Computed properties of BaSrCu4O4 (I-4m2)

This crystal was modelled from SrCu2O2 (I41/amd) by replacing 50% of the Sr by Ba in an ordered pattern.

PBEsol: plane-wave DFT (VASP), gave the structure
PBEsol+U: local-orbital DFT (SIESTA; U = 4.5 eV on Cu 3d), relaxed for itself

Computing times, on virtual CPUs of a shared server
Method | k-points | One run
PBEsol (VASP) | 7×7×7 | not given
PBEsol+U (SIESTA) | 7×7×7 | 99 s on 4 CPUs
rSCAN (VASP) | 7×7×7 | not given
One run is the wall time to compute the 10-atom cell from scratch, at fixed geometry with those k-points, plus any analysis of its bands, orbitals and charges, which differs between methods.

The crystal is tetragonal (I-4m2). Its primitive cell in JSON:
{"lattice_angstrom": [[-2.7896, 2.7896, 4.9476], [2.7896, -2.7896, 4.9476], [2.7896, 2.7896, -4.9476]], "species": ["O", "O", "O", "O", "Cu", "Cu", "Cu", "Cu", "Ba", "Sr"], "fractional": [[0.2539, 0.2539, 0.0], [0.9856, 0.4856, 0.5], [0.5144, 0.0144, 0.5], [0.7461, 0.7461, 0.0], [0.863, 0.6076, 0.7447], [0.8817, 0.137, 0.7447], [0.863, 0.1183, 0.2553], [0.3924, 0.137, 0.2553], [0.25, 0.75, 0.5], [0.5, 0.5, 0.0]]}

At 0 K, PBEsol finds no imaginary vibration at the zone centre, though the machine-learned potential SevenNet-0 finds it unstable, with imaginary vibration at the zone centre (down to 68i cm⁻¹). Its PBEsol energy of mixing from SrCu2O2 and BaCu2O2 in the I41/amd structure is +9 meV/atom.

Property | Method and value
Band gap (eV) | PBEsol gives 1.57, PBEsol+U gives 2.01
Formation energy (eV/atom) | PBEsol gives −1.386
Volume per atom (Å³) | PBEsol gives 15.40, PBEsol+U gives 15.36
Harmonic-mean electron mass (m_e) | PBEsol+U gives 0.526

In PBEsol the gap is nearly direct; the valence edge is mainly Cu d; the conduction edge is mainly Ba d, Cu p and Sr d. WC in the program GPAW disagrees on the harmonic-mean electron mass, giving 0.359 m_e.